Eu3Ni2In7 (Cmmm)

The starting structure is that of Ce3Ni2Sn7 (Cmmm), with Ce replaced by Eu, and Sn replaced by In.

Method
VASP relaxed the atoms and the lattice in PBE+U, with PBE PAW potentials (Ni_pv, In_d, Eu), a 520 eV cutoff, Gaussian smearing of 0.1 eV, U = 6 eV on Eu f and 6×6×6 k-points along the computed cell's own vectors. The spins are collinear and spin–orbit coupling is left out, so no moment has an orbital part. An atom's moment is the part within a sphere round it, so the atoms' moments needn't add up to the cell's. In a test, a search of spin orders like the one below ended with antiparallel spins for three in four known antiferromagnets, and with parallel ones for seven in eight ferromagnets.

Computing times, on virtual CPUs of a shared Intel Xeon server
Method | k-points | Work | Runs | Total CPU time
PBE+U (VASP) | 6×6×6 | 1 cell of 12 atoms, relaxed | 7 | 100 h
A total includes any relaxation, mostly from another method's geometry, and further runs for band edges, spin states, other properties or references, whose cells and meshes can differ.

The PBE+U formation energy is against the pure elements, each relaxed by the same method, and has no fitted corrections. In a test on known compounds, such values lay typically 0.05 eV per atom from measured enthalpies, and over 0.18 in one case of ten. It doesn't show whether the crystal is stable against other compounds.

Structure
The crystal is orthorhombic, Cmmm (No. 65), with a = 4.777 Å, b = 27.332 Å, c = 4.771 Å. These and the sites are of the conventional cell, and the computed one has 12 atoms.

Element | Site | Position | Spin moment in PBE+U (μB)
Ni | 4j | 0, 0.3767, 1/2 | −0.06
In | 2a | 0, 0, 0 | 0.00
In | 4i | 0, 0.4130, 0 | 0.00
In | 4j | 0, 0.0865, 1/2 | 0.00
In | 4j | 0, 0.2834, 1/2 | 0.00
Eu | 2c | 0, 1/2, 1/2 | 6.71
Eu | 4i | 0, 0.1802, 0 | 6.75

Results
Property | Method and value
Net spin moment of the 12-atom cell | PBE+U gives 21.39 μB
Formation energy | PBE+U gives −0.341 eV/atom
Volume | PBE+U gives 25.95 Å³ per atom

In PBE+U the state given has parallel spins, and no gap or one of under 0.1 eV. Its spins started with sizes of 1.5 μB on Ni and 7 μB on Eu. The crystal was first relaxed from a start with the spin of Eu opposed to those of the 3d metals, and two other patterns of signs were then tried at that geometry. The first state is the one given. The nearest other had antiparallel spins that cancel, and lay 5 meV per atom of Eu above it. So small a difference leaves the true order open. The relaxation kept the symmetry of the atoms and their starting spins. Any distortions of under 0.02 Å were then averaged out.